Relaxed structures: NbMoS4

One point defect at a time was put into strained NbMoS4: S-on-Nb antisite; O interstitial. The perfect cell has 24 atoms. Its lattice was held, and the atoms relaxed.

A neutral S-on-Nb antisite in NbMoS4 (P-6m2), under +3% of biaxial strain in the (0001) plane, 24-atom cell, relaxed in rVV10:
24
Lattice="6.6459 0 0 -3.323 5.7555 0 0 0 12.2334" pbc="T T T"
S -0.013 1.907 1.537
S 3.315 1.911 1.539
S -1.669 4.787 1.536
S 1.655 4.787 1.539
S 1.625 0.9 4.497
S 4.83 0.875 4.49
S -0.072 3.841 4.499
S 3.317 3.838 4.54
Nb 3.304 1.856 6.114
S 0.647 2.3 6.114
Nb -1.645 4.812 6.114
Nb 1.595 4.819 6.114
S 1.625 0.9 7.731
S 4.83 0.875 7.737
S -0.072 3.841 7.729
S 3.317 3.838 7.687
S -0.013 1.907 10.69
S 3.315 1.911 10.688
S -1.669 4.787 10.691
S 1.655 4.787 10.688
Mo 4.973 0.948 12.23
Mo 1.653 0.952 12.23
Mo -0.006 3.827 12.23
Mo 3.313 3.827 12.23

A neutral O interstitial in NbMoS4 (P-6m2), under +3% of biaxial strain in the (0001) plane, 24-atom cell, relaxed in rVV10:
{"group": "P3m1", "cell": {"a": 6.646, "c": 12.233}, "sites": [["Mo", "1c", "2/3", "1/3", 0.9939], ["Mo", "3d", 0.1669, 0.3339, 0.9925], ["Nb", "1a", 0, 0, 0.5055], ["Nb", "3d", 0.0209, 0.5104, 0.5099], ["O", "1c", "2/3", "1/3", 0.2736], ["S", "1a", 0, 0, 0.1193], ["S", "1a", 0, 0, 0.8679], ["S", "1c", "2/3", "1/3", 0.3967], ["S", "1c", "2/3", "1/3", 0.6289], ["S", "3d", 0.0045, 0.5023, 0.1177], ["S", "3d", 0.164, 0.3279, 0.6396], ["S", "3d", 0.1665, 0.333, 0.375], ["S", "3d", 0.5007, 0.0013, 0.8676]]}
